Relaxed structures: Hf5ZrC3N3

One point defect at a time was put into Hf5ZrC3N3: C-on-N antisite (site 2 of 3); Hf vacancy (site 5 of 5); H interstitial. The perfect cell has 36 atoms. Its lattice was held, and the atoms relaxed.

A neutral C-on-N antisite (site 2 of 3) in Hf5ZrC3N3 (P3m1), 36-atom cell, relaxed in r2SCAN:
{"group": "P31m", "cell": {"a": 5.633, "c": 15.93}, "sites": [["C", "1a", 0, 0, 0.4142], ["C", "3c", 0, 0.333, 0.7527], ["C", "3c", 0, 0.6667, 0.0812], ["C", "3c", 0, 0.6669, 0.5812], ["Hf", "1a", 0, 0, 0.6662], ["Hf", "2b", "1/3", "2/3", 0.6656], ["Hf", "3c", 0, 0.3311, 0.502], ["Hf", "3c", 0, 0.3336, 0.0018], ["Hf", "3c", 0, 0.6666, 0.8308], ["Hf", "3c", 0, 0.6711, 0.3339], ["N", "1a", 0, 0, 0.9165], ["N", "2b", "1/3", "2/3", 0.4127], ["N", "2b", "1/3", "2/3", 0.9165], ["N", "3c", 0, 0.3321, 0.2554], ["Zr", "1a", 0, 0, 0.1648], ["Zr", "2b", "1/3", "2/3", 0.1658]]}

A neutral C-on-N antisite (site 2 of 3) in Hf5ZrC3N3 (P3m1), 36-atom cell, relaxed in PBEsol:
{"group": "P31m", "cell": {"a": 5.598, "c": 15.815}, "sites": [["C", "1a", 0, 0, 0.4145], ["C", "3c", 0, 0.333, 0.7523], ["C", "3c", 0, 0.6666, 0.0816], ["C", "3c", 0, 0.6669, 0.5814], ["Hf", "1a", 0, 0, 0.6663], ["Hf", "2b", "1/3", "2/3", 0.6659], ["Hf", "3c", 0, 0.3318, 0.5014], ["Hf", "3c", 0, 0.3336, 0.0014], ["Hf", "3c", 0, 0.6666, 0.8314], ["Hf", "3c", 0, 0.6703, 0.3337], ["N", "1a", 0, 0, 0.9167], ["N", "2b", "1/3", "2/3", 0.4132], ["N", "2b", "1/3", "2/3", 0.9167], ["N", "3c", 0, 0.3323, 0.2545], ["Zr", "1a", 0, 0, 0.1654], ["Zr", "2b", "1/3", "2/3", 0.1662]]}

A neutral Hf vacancy (site 5 of 5) in Hf5ZrC3N3 (P3m1), 36-atom cell, relaxed in r2SCAN:
{"group": "P31m", "cell": {"a": 5.633, "c": 15.93}, "sites": [["C", "1a", 0, 0, 0.0823], ["C", "1a", 0, 0, 0.5795], ["C", "2b", "1/3", "2/3", 0.0828], ["C", "2b", "1/3", "2/3", 0.5799], ["C", "3c", 0, 0.6669, 0.752], ["Hf", "1a", 0, 0, 0.831], ["Hf", "2b", "1/3", "2/3", 0.3338], ["Hf", "2b", "1/3", "2/3", 0.8312], ["Hf", "3c", 0, 0.335, 0.6654], ["Hf", "3c", 0, 0.6654, 0.0023], ["Hf", "3c", 0, 0.6716, 0.4988], ["N", "3c", 0, 0.3331, 0.9168], ["N", "3c", 0, 0.3599, 0.4171], ["N", "3c", 0, 0.6401, 0.2519], ["Zr", "3c", 0, 0.3276, 0.1685]]}

A neutral Hf vacancy (site 5 of 5) in Hf5ZrC3N3 (P3m1), 36-atom cell, relaxed in PBEsol:
{"group": "P31m", "cell": {"a": 5.598, "c": 15.815}, "sites": [["C", "1a", 0, 0, 0.0825], ["C", "1a", 0, 0, 0.5799], ["C", "2b", "1/3", "2/3", 0.0832], ["C", "2b", "1/3", "2/3", 0.5801], ["C", "3c", 0, 0.6669, 0.7517], ["Hf", "1a", 0, 0, 0.8315], ["Hf", "2b", "1/3", "2/3", 0.3336], ["Hf", "2b", "1/3", "2/3", 0.8317], ["Hf", "3c", 0, 0.335, 0.6655], ["Hf", "3c", 0, 0.6654, 0.002], ["Hf", "3c", 0, 0.6719, 0.4984], ["N", "3c", 0, 0.333, 0.9169], ["N", "3c", 0, 0.3566, 0.4169], ["N", "3c", 0, 0.6434, 0.2517], ["Zr", "3c", 0, 0.3274, 0.1687]]}

A neutral H interstitial in Hf5ZrC3N3 (P3m1), 36-atom cell, relaxed in r2SCAN:
{"group": "P31m", "cell": {"a": 5.633, "c": 15.93}, "sites": [["C", "1a", 0, 0, 0.075], ["C", "1a", 0, 0, 0.58], ["C", "2b", "1/3", "2/3", 0.0817], ["C", "2b", "1/3", "2/3", 0.5803], ["C", "3c", 0, 0.6666, 0.7519], ["H", "1a", 0, 0, 0.2094], ["Hf", "1a", 0, 0, 0.3303], ["Hf", "1a", 0, 0, 0.8301], ["Hf", "2b", "1/3", "2/3", 0.3343], ["Hf", "2b", "1/3", "2/3", 0.8303], ["Hf", "3c", 0, 0.3335, 0.6658], ["Hf", "3c", 0, 0.667, 0.001], ["Hf", "3c", 0, 0.6672, 0.5026], ["N", "3c", 0, 0.3306, 0.414], ["N", "3c", 0, 0.3332, 0.9158], ["N", "3c", 0, 0.6443, 0.2594], ["Zr", "3c", 0, 0.3314, 0.1663]]}

A neutral H interstitial in Hf5ZrC3N3 (P3m1), 36-atom cell, relaxed in PBEsol:
{"group": "P31m", "cell": {"a": 5.598, "c": 15.815}, "sites": [["C", "1a", 0, 0, 0.0761], ["C", "1a", 0, 0, 0.5804], ["C", "2b", "1/3", "2/3", 0.082], ["C", "2b", "1/3", "2/3", 0.5807], ["C", "3c", 0, 0.6666, 0.7516], ["H", "1a", 0, 0, 0.2078], ["Hf", "1a", 0, 0, 0.331], ["Hf", "1a", 0, 0, 0.8308], ["Hf", "2b", "1/3", "2/3", 0.3343], ["Hf", "2b", "1/3", "2/3", 0.831], ["Hf", "3c", 0, 0.3335, 0.6658], ["Hf", "3c", 0, 0.6668, 0.0009], ["Hf", "3c", 0, 0.667, 0.5017], ["N", "3c", 0, 0.3313, 0.4144], ["N", "3c", 0, 0.3333, 0.9161], ["N", "3c", 0, 0.6468, 0.2579], ["Zr", "3c", 0, 0.3326, 0.167]]}
